Relaxed structures: Sr4MgTi3O10

The crystal structure of Sr4MgTi3O10 was changed from Cm to I4/mmm or I-4m2. The composition was held, and the atoms and the lattice relaxed within each structure's symmetry.

Sr4MgTi3O10 (Cm), unstable to distortion according to a learned potential, relaxed in PBEsol (VASP):
{"group": "Cm", "cell": {"a": 5.423, "b": 5.415, "c": 17.408, "beta": 90.05}, "sites": [["Mg", "2a", 0.0467, 0.5, 0.7113], ["O", "2a", 0.0473, 0, 0.897], ["O", "2a", 0.048, 0, 0.1362], ["O", "2a", 0.0496, 0, 0.3699], ["O", "2a", 0.0703, 0.5, 0.4985], ["O", "4b", 0.297, 0.25, 0.7699], ["O", "4b", 0.2976, 0.25, 0.0173], ["O", "4b", 0.2978, 0.2503, 0.2515], ["Sr", "2a", 0.0343, 0, 0.5185], ["Sr", "2a", 0.0474, 0.5, 0.9222], ["Sr", "2a", 0.0477, 0.5, 0.1481], ["Sr", "2a", 0.048, 0.5, 0.3646], ["Ti", "2a", 0.047, 0, 0.7929], ["Ti", "2a", 0.0476, 0, 0.0318], ["Ti", "2a", 0.048, 0, 0.2629]]}

Sr4MgTi3O10 (I4/mmm), spin-polarized, unstable to distortion according to a learned potential, relaxed in PBEsol (VASP):
{"group": "I4/mmm", "cell": {"a": 3.942, "c": 29.742}, "sites": [["Mg", "2b", 0, 0, 0.5], ["O", "4c", 0, 0.5, 0], ["O", "4e", 0, 0, 0.0735], ["O", "4e", 0, 0, 0.2118], ["O", "8g", 0, 0.5, 0.1449], ["Sr", "4e", 0, 0, 0.2935], ["Sr", "4e", 0, 0, 0.4068], ["Ti", "2a", 0, 0, 0], ["Ti", "4e", 0, 0, 0.1456]]}

Sr4MgTi3O10 (I-4m2), unstable to distortion according to a learned potential, relaxed in PBEsol (VASP):
{"group": "I-4m2", "cell": {"a": 3.88, "c": 31.063}, "sites": [["Mg", "2d", 0, 0.5, 0.75], ["O", "4e", 0, 0, 0.0652], ["O", "4e", 0, 0, 0.2202], ["O", "4f", 0, 0.5, 0.1317], ["O", "4f", 0, 0.5, 0.5002], ["O", "4f", 0, 0.5, 0.6337], ["Sr", "4e", 0, 0, 0.3185], ["Sr", "4e", 0, 0, 0.4407], ["Ti", "2a", 0, 0, 0], ["Ti", "4e", 0, 0, 0.1243]]}
